Relaxed structures: TaRu

In TaRu, a fraction x of the Ru atoms was replaced by Os. Every composition used one cell of 8 atoms with 4 of these sites, and the atoms and the lattice relaxed.

TaRu (C2/c), relaxed in r2SCAN (VASP):
{"group": "C2/c", "cell": {"a": 5.397, "b": 9.26, "c": 3.135, "beta": 125.5}, "sites": [["Ru", "4e", 0, 0.3617, 0.75], ["Ta", "4e", 0, 0.1261, 0.25]]}

TaRu (C2/c), relaxed in PBEsol (VASP):
{"group": "C2/c", "cell": {"a": 5.372, "b": 9.161, "c": 3.119, "beta": 125.47}, "sites": [["Ru", "4e", 0, 0.3625, 0.75], ["Ta", "4e", 0, 0.1258, 0.25]]}

Ta4OsRu3 (C2), relaxed in PBEsol (VASP):
{"group": "C2", "cell": {"a": 5.385, "b": 9.149, "c": 5.389, "beta": 109.07}, "sites": [["Os", "2b", 0, 0.7387, 0.5], ["Ru", "2a", 0, 0.2371, 0], ["Ru", "4c", 0.2477, 0.0118, 0.7511], ["Ta", "2a", 0, 0.7495, 0], ["Ta", "2b", 0, 0.2494, 0.5], ["Ta", "4c", 0.2487, 0.5009, 0.7497]]}

Ta2OsRu (C2), relaxed in r2SCAN (VASP):
{"group": "C2", "cell": {"a": 5.421, "b": 9.235, "c": 3.146, "beta": 125.45}, "sites": [["Os", "2a", 0, 0.638, 0], ["Ru", "2b", 0, 0.363, 0.5], ["Ta", "2a", 0, 0.1253, 0], ["Ta", "2b", 0, 0.8737, 0.5]]}

Ta2OsRu (C2), relaxed in PBEsol (VASP):
{"group": "C2", "cell": {"a": 5.398, "b": 9.142, "c": 3.132, "beta": 125.44}, "sites": [["Os", "2a", 0, 0.637, 0], ["Ru", "2b", 0, 0.3635, 0.5], ["Ta", "2a", 0, 0.1251, 0], ["Ta", "2b", 0, 0.8743, 0.5]]}

Ta4Os3Ru (C2), relaxed in PBEsol (VASP):
{"group": "C2", "cell": {"a": 5.41, "b": 9.131, "c": 5.413, "beta": 109.12}, "sites": [["Os", "2b", 0, 0.7602, 0.5], ["Os", "4c", 0.2478, 0.4886, 0.7504], ["Ru", "2a", 0, 0.2621, 0], ["Ta", "2a", 0, 0.7502, 0], ["Ta", "2b", 0, 0.2503, 0.5], ["Ta", "4c", 0.2488, 0.9999, 0.7502]]}

TaOs (C2/c), relaxed in r2SCAN (VASP):
{"group": "C2/c", "cell": {"a": 5.442, "b": 9.211, "c": 3.152, "beta": 125.36}, "sites": [["Os", "4e", 0, 0.3632, 0.75], ["Ta", "4e", 0, 0.1252, 0.25]]}

TaOs (C2/c), relaxed in PBEsol (VASP):
{"group": "C2/c", "cell": {"a": 5.421, "b": 9.122, "c": 3.144, "beta": 125.42}, "sites": [["Os", "4e", 0, 0.364, 0.75], ["Ta", "4e", 0, 0.1247, 0.25]]}
